Relaxed structures: PdAu

Films of PdAu with (11-20) faces were cut to different thicknesses. Each has the bulk's composition, and bare surfaces. Indices refer to the conventional cell of the ordered crystal (R-3m). On the cubic axes of the simpler crystal in which Pd and Au aren't told apart, (11-20) is of the type {110}. The in-plane lattice was held at the bulk's, and all atoms relaxed.

PdAu (R-3m), relaxed in PBEsol (VASP):
{"group": "R-3m", "cell": {"a": 2.82, "c": 13.71}, "sites": [["Au", "3a", 0, 0, 0], ["Pd", "3b", 0, 0, 0.5]]}

The (11-20) surface of PdAu (R-3m), 5.6 Å film, relaxed in PBEsol (VASP):
8
Lattice="4.8515 -0.0001 0 -1.6393 4.6013 0 0 0 17.2302" pbc="T T F"
Pd 2.426 0 6.605
Au -0.82 2.301 6.56
Au 0 0 7.813
Pd 1.606 2.301 7.893
Pd 2.426 0 9.337
Au -0.82 2.301 9.417
Pd 1.606 2.301 10.625
Au 0 0 10.671

The (11-20) surface of PdAu (R-3m), 7.1 Å film, relaxed in PBEsol (VASP):
10
Lattice="4.8515 -0.0001 0 -1.6393 4.6013 0 0 0 18.6402" pbc="T T F"
Au -0.82 2.301 6.534
Pd 2.426 0 6.642
Au 0 0 7.842
Pd 1.606 2.301 7.889
Pd 2.426 0 9.32
Au -0.82 2.301 9.32
Au 0 0 10.798
Pd 1.606 2.301 10.751
Pd 2.426 0 11.999
Au -0.82 2.301 12.106

The (11-20) surface of PdAu (R-3m), 8.5 Å film, relaxed in PBEsol (VASP):
12
Lattice="4.8515 -0.0001 0 -1.6393 4.6013 0 0 0 20.0503" pbc="T T F"
Au -0.82 2.301 6.535
Pd 2.426 0 6.62
Au 0 0 7.825
Pd 1.606 2.301 7.916
Pd 2.426 0 9.318
Au -0.82 2.301 9.34
Au 0 0 10.71
Pd 1.606 2.301 10.732
Pd 2.426 0 12.134
Au -0.82 2.301 12.225
Pd 1.606 2.301 13.431
Au 0 0 13.515

The (11-20) surface of PdAu (R-3m), 9.9 Å film, relaxed in PBEsol (VASP):
14
Lattice="4.8515 -0.0001 0 -1.6393 4.6013 0 0 0 21.4603" pbc="T T F"
Au -0.82 2.301 6.536
Pd 2.426 0 6.652
Au 0 0 7.833
Pd 1.606 2.301 7.89
Pd 2.426 0 9.349
Au -0.82 2.301 9.326
Au 0 0 10.73
Pd 1.606 2.301 10.73
Pd 2.426 0 12.111
Au -0.82 2.301 12.135
Au 0 0 13.627
Pd 1.606 2.301 13.57
Pd 2.426 0 14.808
Au -0.82 2.301 14.925
